Relaxed structures: In3Ga3As2Sb4

In In3Ga3As2Sb4, one Ga atom in 6 (site 1 of 3) was replaced by Si, Zn or Cd. All runs used one cell of 24 atoms, in which the atoms and the lattice relaxed.

In3Ga3As2Sb4 (Pmm2), relaxed in optB88-vdW (SIESTA):
{"group": "Pmm2", "cell": {"a": 4.462, "b": 4.467, "c": 18.902}, "sites": [["As", "1b", 0, 0.5, 0.5776], ["As", "1c", 0.5, 0, 0.4153], ["Ga", "1a", 0, 0, 0.3446], ["Ga", "1a", 0, 0, 0.6483], ["Ga", "1d", 0.5, 0.5, 0.1815], ["In", "1a", 0, 0, 0.007], ["In", "1d", 0.5, 0.5, 0.4963], ["In", "1d", 0.5, 0.5, 0.822], ["Sb", "1b", 0, 0.5, 0.2632], ["Sb", "1b", 0, 0.5, 0.9147], ["Sb", "1c", 0.5, 0, 0.1001], ["Sb", "1c", 0.5, 0, 0.7295]]}

Si substituting for Ga (site 1 of 3) in In3Ga3As2Sb4 (Pmm2), 1 in 6, relaxed in r2SCAN (our DFT code):
24
Lattice="-4.4008 4.3951 0 -4.4008 -4.3951 0 4.4008 0 18.5566" pbc="T T T"
In -4.401 0 0.135
In 0 0 0.135
Sb -6.601 0.024 1.893
Sb -2.2 -0.024 1.893
Si -2.2 -2.198 3.382
Ga -2.2 2.198 3.389
Sb -4.374 -2.198 4.889
Sb -4.428 2.198 4.889
Ga -4.401 0 6.438
Ga 0 0 6.438
As -6.601 -0.019 7.68
As -2.2 0.019 7.68
In -2.2 -2.198 9.187
In -2.2 2.198 9.223
As -0.01 -2.198 10.709
As 0.01 2.198 10.709
Ga -4.401 0 12.002
Ga 0 0 12.002
Sb -2.2 0.014 13.512
Sb 2.2 -0.014 13.512
In -2.2 -2.198 15.212
In -2.2 2.198 15.258
Sb -0.021 -2.198 16.978
Sb 0.021 2.198 16.978

Si substituting for Ga (site 1 of 3) in In3Ga3As2Sb4 (Pmm2), 1 in 6, relaxed in PBEsol (our DFT code):
24
Lattice="-4.3831 4.3809 0 -4.3831 -4.3809 0 4.3831 0 18.4472" pbc="T T T"
In -4.383 0 0.134
In 0 0 0.134
Sb -6.575 0.025 1.88
Sb -2.192 -0.025 1.88
Si -2.192 -2.19 3.359
Ga -2.192 2.19 3.368
Sb -4.354 -2.19 4.861
Sb -4.412 2.19 4.861
Ga -4.383 0 6.398
Ga 0 0 6.398
As -6.575 -0.022 7.634
As -2.192 0.022 7.634
In -2.192 -2.19 9.129
In -2.192 2.19 9.174
As -0.012 -2.19 10.649
As 0.012 2.19 10.649
Ga -4.383 0 11.931
Ga 0 0 11.931
Sb -2.192 0.018 13.434
Sb 2.192 -0.018 13.434
In -2.192 -2.19 15.116
In -2.192 2.19 15.176
Sb -0.026 -2.19 16.878
Sb 0.026 2.19 16.878

Si substituting for Ga (site 1 of 3) in In3Ga3As2Sb4 (Pmm2), 1 in 6, relaxed in optB88-vdW (SIESTA):
24
Lattice="-4.478 4.4723 0 -4.478 -4.4723 0 4.478 0 18.8913" pbc="T T T"
In -4.478 0 0.124
In 0 0 0.124
Sb -6.717 0.025 1.903
Sb -2.239 -0.025 1.903
Si -2.239 -2.236 3.429
Ga -2.239 2.236 3.444
Sb -4.449 -2.236 4.971
Sb -4.507 2.236 4.971
Ga -4.478 0 6.549
Ga 0 0 6.549
As -6.717 -0.022 7.833
As -2.239 0.022 7.833
In -2.239 -2.236 9.357
In -2.239 2.236 9.404
As -0.013 -2.236 10.905
As 0.013 2.236 10.905
Ga -4.478 0 12.233
Ga 0 0 12.233
Sb -2.239 0.019 13.772
Sb 2.239 -0.019 13.772
In -2.239 -2.236 15.483
In -2.239 2.236 15.547
Sb -0.027 -2.236 17.28
Sb 0.027 2.236 17.28

Zn substituting for Ga (site 1 of 3) in In3Ga3As2Sb4 (Pmm2), 1 in 6, relaxed in r2SCAN (our DFT code):
24
Lattice="-4.3282 4.3664 0 -4.3282 -4.3664 0 4.3282 0 18.7852" pbc="T T T"
In -4.328 0 0.148
In 0 0 0.148
Sb -6.492 0.023 1.944
Sb -2.164 -0.023 1.944
Zn -2.164 -2.183 3.427
Ga -2.164 2.183 3.418
Sb -4.308 -2.183 4.943
Sb -4.349 2.183 4.943
Ga -4.328 0 6.464
Ga 0 0 6.464
As -6.492 0.008 7.795
As -2.164 -0.008 7.795
In -2.164 -2.183 9.313
In -2.164 2.183 9.296
As 0.004 -2.183 10.849
As -0.004 2.183 10.849
Ga -4.328 0 12.152
Ga 0 0 12.152
Sb -2.164 -0.005 13.685
Sb 2.164 0.005 13.685
In -2.164 -2.183 15.431
In -2.164 2.183 15.413
Sb 0.009 -2.183 17.189
Sb -0.009 2.183 17.189

Zn substituting for Ga (site 1 of 3) in In3Ga3As2Sb4 (Pmm2), 1 in 6, relaxed in PBEsol (our DFT code):
24
Lattice="-4.3087 4.3493 0 -4.3087 -4.3493 0 4.3087 0 18.6883" pbc="T T T"
In -4.309 0 0.149
In 0 0 0.149
Sb -6.463 0.029 1.937
Sb -2.154 -0.029 1.937
Zn -2.154 -2.175 3.407
Ga -2.154 2.175 3.398
Sb -4.283 -2.175 4.911
Sb -4.334 2.175 4.911
Ga -4.309 0 6.428
Ga 0 0 6.428
As -6.463 0.008 7.751
As -2.154 -0.008 7.751
In -2.154 2.175 9.246
In -2.154 -2.175 9.264
As 0.005 -2.175 10.793
As -0.005 2.175 10.793
Ga -4.309 0 12.089
Ga 0 0 12.089
Sb -2.154 -0.006 13.619
Sb 2.154 0.006 13.619
In -2.154 2.175 15.336
In -2.154 -2.175 15.355
Sb 0.009 -2.175 17.105
Sb -0.009 2.175 17.105

Zn substituting for Ga (site 1 of 3) in In3Ga3As2Sb4 (Pmm2), 1 in 6, relaxed in optB88-vdW (SIESTA):
24
Lattice="-4.4115 4.4427 0 -4.4115 -4.4427 0 4.4115 0 19.1228" pbc="T T T"
In -4.412 0 0.145
In 0 0 0.145
Sb -6.617 0.024 1.961
Sb -2.206 -0.024 1.961
Zn -2.206 -2.221 3.483
Ga -2.206 2.221 3.473
Sb -4.391 -2.221 5.028
Sb -4.432 2.221 5.028
Ga -4.412 0 6.583
Ga 0 0 6.583
As -6.617 0.009 7.942
As -2.206 -0.009 7.942
In -2.206 -2.221 9.486
In -2.206 2.221 9.469
As 0.005 -2.221 11.043
As -0.005 2.221 11.043
Ga -4.411 0 12.379
Ga 0 0 12.379
Sb -2.206 -0.006 13.942
Sb 2.206 0.006 13.942
In -2.206 -2.221 15.714
In -2.206 2.221 15.693
Sb 0.009 -2.221 17.494
Sb -0.009 2.221 17.494

Cd substituting for Ga (site 1 of 3) in In3Ga3As2Sb4 (Pmm2), 1 in 6, relaxed in r2SCAN (our DFT code):
24
Lattice="-4.3561 4.3939 0 -4.3561 -4.3939 0 4.3561 0 18.8723" pbc="T T T"
In -4.356 0 0.079
In 0 0 0.079
Sb -6.534 -0.071 1.845
Sb -2.178 0.071 1.845
Cd -2.178 -2.197 3.421
Ga -2.178 2.197 3.419
Sb -4.421 -2.197 5.058
Sb -4.291 2.197 5.058
Ga -4.356 0 6.564
Ga 0 0 6.564
As -6.534 0.028 7.889
As -2.178 -0.028 7.889
In -2.178 -2.197 9.417
In -2.178 2.197 9.36
As 0.015 -2.197 10.92
As -0.015 2.197 10.92
Ga -4.356 0 12.217
Ga 0 0 12.217
Sb -2.178 -0.021 13.738
Sb 2.178 0.021 13.738
In -2.178 2.197 15.427
In -2.178 -2.197 15.503
Sb 0.034 -2.197 17.215
Sb -0.034 2.197 17.215

Cd substituting for Ga (site 1 of 3) in In3Ga3As2Sb4 (Pmm2), 1 in 6, relaxed in PBEsol (our DFT code):
24
Lattice="-4.3388 4.3712 0 -4.3388 -4.3712 0 4.3388 0 18.8084" pbc="T T T"
In -4.339 0 0.081
In 0 0 0.081
Sb -6.508 -0.065 1.842
Sb -2.169 0.065 1.842
Cd -2.169 -2.186 3.414
Ga -2.169 2.186 3.416
Sb -4.397 -2.186 5.034
Sb -4.28 2.186 5.034
Ga -4.339 0 6.543
Ga 0 0 6.543
As -6.508 0.028 7.858
As -2.169 -0.028 7.858
In -2.169 2.186 9.325
In -2.169 -2.186 9.387
As 0.016 -2.186 10.881
As -0.016 2.186 10.881
Ga -4.339 0 12.172
Ga 0 0 12.172
Sb -2.169 -0.025 13.692
Sb 2.169 0.025 13.692
In -2.169 2.186 15.37
In -2.169 -2.186 15.457
Sb 0.037 -2.186 17.158
Sb -0.037 2.186 17.158

Cd substituting for Ga (site 1 of 3) in In3Ga3As2Sb4 (Pmm2), 1 in 6, relaxed in optB88-vdW (SIESTA):
24
Lattice="-4.4375 4.4694 0 -4.4375 -4.4694 0 4.4375 0 19.203" pbc="T T T"
In -4.438 0 0.077
In 0 0 0.077
Sb -6.656 -0.067 1.867
Sb -2.219 0.067 1.867
Cd -2.219 -2.235 3.471
Ga -2.219 2.235 3.481
Sb -4.494 -2.235 5.136
Sb -4.381 2.235 5.136
Ga -4.438 0 6.677
Ga 0 0 6.677
As -6.656 0.027 8.032
As -2.219 -0.027 8.032
In -2.219 2.235 9.528
In -2.219 -2.235 9.585
As 0.016 -2.235 11.108
As -0.016 2.235 11.108
Ga -4.438 0 12.438
Ga 0 0 12.438
Sb -2.219 -0.024 13.991
Sb 2.219 0.024 13.991
In -2.219 2.235 15.699
In -2.219 -2.235 15.784
Sb 0.036 -2.235 17.516
Sb -0.036 2.235 17.516
